Relaxed structures: Sn3Ge3P5N3

In Sn3Ge3P5N3, every Ge atom was replaced by Zr or Hf. Each began in the structure of Sn3Ge3P5N3, and the atoms and the lattice relaxed within its symmetry.

Sn3Hf3P5N3 (P-6), held on the lattice of Sn3Ge3P5N3, relaxed in PBEsol:
{"group": "P-6", "cell": {"a": 9.671, "c": 3.383}, "sites": [["Hf", "3j", 0.2758, 0.2347, 0], ["N", "3k", 0.0443, 0.6882, 0.5], ["P", "1a", 0, 0, 0], ["P", "1d", "1/3", "2/3", 0.5], ["P", "3j", 0.4921, 0.1584, 0], ["Sn", "3k", 0.0516, 0.4642, 0.5]]}
